Relaxed structures: BeHgZn3Se5

The Zn and Hg atoms of BeHgZn3Se5 were arranged in different patterns on the sites that they share. All patterns used one cell of 20 atoms with 8 of these sites, and the atoms and the lattice relaxed.

BeHgZn3Se5 (C2), Imm2 order with 40% unlike pairs, relaxed in HSE06 (VASP):
{"group": "C2", "cell": {"a": 5.632, "b": 28.928, "c": 3.983, "beta": 134.99}, "sites": [["Be", "2a", 0, 0.4981, 0], ["Hg", "2a", 0, 0.6982, 0], ["Se", "2b", 0, 0.0384, 0.5], ["Se", "2b", 0, 0.2581, 0.5], ["Se", "2b", 0, 0.4577, 0.5], ["Se", "2b", 0, 0.6382, 0.5], ["Se", "2b", 0, 0.8575, 0.5], ["Zn", "2a", 0, 0.0888, 0], ["Zn", "2a", 0, 0.3076, 0], ["Zn", "2a", 0, 0.9074, 0]]}

BeHgZn3Se5 (started in C2), Imm2 order with 40% unlike pairs, relaxed in PBEsol (GPAW) (doubtful: it relaxed to a cell whose proportions differ from the given one's by over 8%):
{"group": "Imm2", "cell": {"a": 3.951, "b": 3.951, "c": 28.663}, "sites": [["Be", "2a", 0, 0, 0.4979], ["Hg", "2a", 0, 0, 0.6983], ["Se", "2b", 0, 0.5, 0.0386], ["Se", "2b", 0, 0.5, 0.259], ["Se", "2b", 0, 0.5, 0.4571], ["Se", "2b", 0, 0.5, 0.6376], ["Se", "2b", 0, 0.5, 0.8576], ["Zn", "2a", 0, 0, 0.0886], ["Zn", "2a", 0, 0, 0.308], ["Zn", "2a", 0, 0, 0.9072]]}

BeHgZn3Se5 (C2), Imm2 order with 40% unlike pairs, relaxed in r2SCAN (VASP):
{"group": "C2", "cell": {"a": 5.618, "b": 28.874, "c": 3.974, "beta": 134.97}, "sites": [["Be", "2a", 0, 0.4978, 0], ["Hg", "2a", 0, 0.6983, 0], ["Se", "2b", 0, 0.1376, 0.5], ["Se", "2b", 0, 0.3577, 0.5], ["Se", "2b", 0, 0.5386, 0.5], ["Se", "2b", 0, 0.7591, 0.5], ["Se", "2b", 0, 0.957, 0.5], ["Zn", "2a", 0, 0.0886, 0], ["Zn", "2a", 0, 0.3081, 0], ["Zn", "2a", 0, 0.9071, 0]]}

BeHgZn3Se5 (C2), C2 order with 50% unlike pairs, relaxed in PBEsol (GPAW) (doubtful: it relaxed to a cell whose proportions differ from the given one's by over 8%):
{"group": "C2", "cell": {"a": 5.613, "b": 28.386, "c": 5.612, "beta": 90.01}, "sites": [["Be", "2a", 0, 0.4985, 0], ["Be", "2b", 0, 0.998, 0.5], ["Hg", "2a", 0, 0.3011, 0], ["Hg", "2b", 0, 0.5958, 0.5], ["Se", "4c", 0.231, 0.1489, 0.7694], ["Se", "4c", 0.2316, 0.7476, 0.7312], ["Se", "4c", 0.2364, 0.8576, 0.2612], ["Se", "4c", 0.2386, 0.0387, 0.2396], ["Se", "4c", 0.246, 0.4572, 0.2507], ["Zn", "2a", 0, 0.0923, 0], ["Zn", "2a", 0, 0.6983, 0], ["Zn", "2a", 0, 0.9077, 0], ["Zn", "2b", 0, 0.1982, 0.5], ["Zn", "2b", 0, 0.4063, 0.5], ["Zn", "2b", 0, 0.8038, 0.5]]}

BeHgZn3Se5 (C2), C2 order with 50% unlike pairs, relaxed in r2SCAN (VASP):
{"group": "C2", "cell": {"a": 5.644, "b": 28.564, "c": 5.649, "beta": 90.0}, "sites": [["Be", "2a", 0, 0.5015, 0], ["Be", "2b", 0, 0.0019, 0.5], ["Hg", "2a", 0, 0.6989, 0], ["Hg", "2b", 0, 0.4041, 0.5], ["Se", "4c", 0.2308, 0.8511, 0.2306], ["Se", "4c", 0.2316, 0.2524, 0.2687], ["Se", "4c", 0.2363, 0.1424, 0.7386], ["Se", "4c", 0.2386, 0.9613, 0.7604], ["Se", "4c", 0.2459, 0.5428, 0.7492], ["Zn", "2a", 0, 0.0923, 0], ["Zn", "2a", 0, 0.3017, 0], ["Zn", "2a", 0, 0.9077, 0], ["Zn", "2b", 0, 0.1962, 0.5], ["Zn", "2b", 0, 0.5937, 0.5], ["Zn", "2b", 0, 0.8018, 0.5]]}

BeHgZn3Se5 (C2), Imm2 order with 20% unlike pairs, relaxed in HSE06 (VASP):
{"group": "C2", "cell": {"a": 5.63, "b": 28.911, "c": 3.979, "beta": 134.96}, "sites": [["Be", "2b", 0, 0.5055, 0.5], ["Hg", "2b", 0, 0.9057, 0.5], ["Se", "2a", 0, 0.046, 0], ["Se", "2a", 0, 0.2462, 0], ["Se", "2a", 0, 0.4659, 0], ["Se", "2a", 0, 0.6463, 0], ["Se", "2a", 0, 0.8456, 0], ["Zn", "2b", 0, 0.0964, 0.5], ["Zn", "2b", 0, 0.2962, 0.5], ["Zn", "2b", 0, 0.6963, 0.5]]}

BeHgZn3Se5 (started in C2), Imm2 order with 20% unlike pairs, relaxed in PBEsol (GPAW) (doubtful: it relaxed to a cell whose proportions differ from the given one's by over 8%):
{"group": "Imm2", "cell": {"a": 3.95, "b": 3.954, "c": 28.63}, "sites": [["Be", "2a", 0, 0, 0.494], ["Hg", "2a", 0, 0, 0.0947], ["Se", "2b", 0, 0.5, 0.0338], ["Se", "2b", 0, 0.5, 0.2542], ["Se", "2b", 0, 0.5, 0.4531], ["Se", "2b", 0, 0.5, 0.6555], ["Se", "2b", 0, 0.5, 0.8535], ["Zn", "2a", 0, 0, 0.3038], ["Zn", "2a", 0, 0, 0.7045], ["Zn", "2a", 0, 0, 0.903]]}

BeHgZn3Se5 (C2), Imm2 order with 20% unlike pairs, relaxed in r2SCAN (VASP):
{"group": "C2", "cell": {"a": 5.62, "b": 28.833, "c": 3.972, "beta": 134.95}, "sites": [["Be", "2a", 0, 0.4939, 0], ["Hg", "2a", 0, 0.0947, 0], ["Se", "2b", 0, 0.1556, 0.5], ["Se", "2b", 0, 0.3535, 0.5], ["Se", "2b", 0, 0.5338, 0.5], ["Se", "2b", 0, 0.7543, 0.5], ["Se", "2b", 0, 0.953, 0.5], ["Zn", "2a", 0, 0.3039, 0], ["Zn", "2a", 0, 0.7045, 0], ["Zn", "2a", 0, 0.903, 0]]}
